Relaxed structures: BAs

A uniaxial stress strained BAs along [111]. Positive strain is tensile. The atoms and the rest of the lattice relaxed, so that the only stress is the imposed one.

BAs (F-43m), +1.5% uniaxial strain along [111], relaxed in PBEsol (Quantum ESPRESSO):
{"group": "R3m", "cell": {"a": 3.367, "c": 8.383}, "sites": [["As", "3a", 0, 0, 0.9995], ["B", "3a", 0, 0, 0.7505]]}

BAs (F-43m), +1.5% uniaxial strain along [111], relaxed in PBE+D3(BJ) (VASP):
{"group": "R3m", "cell": {"a": 3.369, "c": 8.389}, "sites": [["As", "3a", 0, 0, 0.0005], ["B", "3a", 0, 0, 0.2495]]}

BAs (F-43m), +1.5% uniaxial strain along [111], relaxed in SCAN (VASP):
{"group": "R3m", "cell": {"a": 3.374, "c": 8.4}, "sites": [["As", "3a", 0, 0, 0.9996], ["B", "3a", 0, 0, 0.7504]]}

BAs (F-43m), +3% uniaxial strain along [111], relaxed in PBEsol (Quantum ESPRESSO):
{"group": "R3m", "cell": {"a": 3.363, "c": 8.507}, "sites": [["As", "3a", 0, 0, 0.0008], ["B", "3a", 0, 0, 0.2492]]}

BAs (F-43m), +3% uniaxial strain along [111], relaxed in PBE+D3(BJ) (VASP):
{"group": "R3m", "cell": {"a": 3.365, "c": 8.513}, "sites": [["As", "3a", 0, 0, 0.0008], ["B", "3a", 0, 0, 0.2492]]}

BAs (F-43m), +3% uniaxial strain along [111], relaxed in SCAN (VASP):
{"group": "R3m", "cell": {"a": 3.37, "c": 8.524}, "sites": [["As", "3a", 0, 0, 0.9993], ["B", "3a", 0, 0, 0.7507]]}

BAs (F-43m), +4.5% uniaxial strain along [111], relaxed in PBEsol (Quantum ESPRESSO):
{"group": "R3m", "cell": {"a": 3.359, "c": 8.631}, "sites": [["As", "3a", 0, 0, 0.9989], ["B", "3a", 0, 0, 0.7511]]}

BAs (F-43m), +4.5% uniaxial strain along [111], relaxed in PBE+D3(BJ) (VASP):
{"group": "R3m", "cell": {"a": 3.362, "c": 8.637}, "sites": [["As", "3a", 0, 0, 0.0011], ["B", "3a", 0, 0, 0.2489]]}

BAs (F-43m), +4.5% uniaxial strain along [111], relaxed in SCAN (VASP):
{"group": "R3m", "cell": {"a": 3.367, "c": 8.649}, "sites": [["As", "3a", 0, 0, 0.9991], ["B", "3a", 0, 0, 0.7509]]}

BAs (F-43m), +4.5% uniaxial strain along [111], other dimensions held, relaxed in PBEsol (Quantum ESPRESSO):
{"group": "R3m", "cell": {"a": 3.372, "c": 8.631}, "sites": [["As", "3a", 0, 0, 0.9991], ["B", "3a", 0, 0, 0.7509]]}

BAs (F-43m), +4.5% uniaxial strain along [111], other dimensions held, relaxed in PBE+D3(BJ) (VASP):
{"group": "R3m", "cell": {"a": 3.374, "c": 8.637}, "sites": [["As", "3a", 0, 0, 0.999], ["B", "3a", 0, 0, 0.751]]}

BAs (F-43m), +4.5% uniaxial strain along [111], other dimensions held, relaxed in SCAN (VASP):
{"group": "R3m", "cell": {"a": 3.379, "c": 8.649}, "sites": [["As", "3a", 0, 0, 0.9992], ["B", "3a", 0, 0, 0.7508]]}
